Computed properties of LaY5Ir2O14 (C2/m)

LaY5Ir2O14 was built from La3IrO7 (Cmcm) by replacing 83.3% of the La by Y in an ordered pattern.

We optimised the atoms and lattice with plane-wave r2SCAN in our DFT code, keeping the symmetry. For comparison we relaxed it with PBEsol (our DFT code) and the machine-learned potential SevenNet-0.

Computing times, on virtual CPUs of a shared AMD EPYC server
Method | k-points | One run
r2SCAN (our DFT code) | 5×5×4 | 3.2 min on 2 CPUs
r2SCAN (VASP) | 5×5×4 | not given
PBEsol (our DFT code) | 5×5×4 | 2.9 min on 1 CPU
r2SCAN+rVV10 (our DFT code) | 5×5×4 | 97 s on 2 CPUs
HISS (our DFT code) | 5×5×4 | 2.9 min on 12 CPUs
HSE06 (our DFT code) | 5×5×4 | 1.9 min on 12 CPUs
SevenNet-0 | n/a | under 1 s on 1 CPU
One run is the wall time to compute the 22-atom cell from scratch, at fixed geometry with those k-points, plus any analysis of its bands, orbitals and charges, which differs between methods.

r2SCAN tends to overstate a metal's moments. r2SCAN often misses the gap of magnetic compounds like this one. Bulk LaY5Ir2O14 was computed with parallel spins. At its relaxed geometry under PBEsol, one antiparallel start ends within 15 meV per magnetic atom, so the true order is left open.

data_LaY5Ir2O14
_symmetry_space_group_name_H-M 'C2/m'
_symmetry_Int_Tables_number 12
_cell_length_a 7.361
_cell_length_b 10.503
_cell_length_c 7.409
_cell_angle_alpha 90
_cell_angle_beta 90.16
_cell_angle_gamma 90
loop_
_atom_site_label
_atom_site_fract_x
_atom_site_fract_y
_atom_site_fract_z
O1 0.4078 0 0.2499
O2 0.0204 0.1374 0.2626
O3 0.3109 0.1275 0.5366
O4 0.1875 0.3686 0.0347
La1 0 0 0
Y1 0 0 0.5
Y2 0.2913 0.226 0.2529
Ir1 0 0.5 0
Ir2 0 0.5 0.5

Property | Method and value
Formation energy (eV/atom) | r2SCAN gives −2.942, PBEsol gives −2.754, SevenNet-0 gives −2.700
Spin moment per atom (μB) | r2SCAN gives 0.18, PBEsol gives 0.17
Volume per atom (Å³) | r2SCAN gives 13.02, PBEsol gives 12.78, SevenNet-0 gives 13.38
Bulk modulus (GPa) | SevenNet-0 gives 140

It has no band gap in r2SCAN, and the states at the Fermi level are mainly Ir d and O p.

At 0 K, SevenNet-0 finds it unstable, with imaginary vibration at the zone centre (down to 75i cm⁻¹).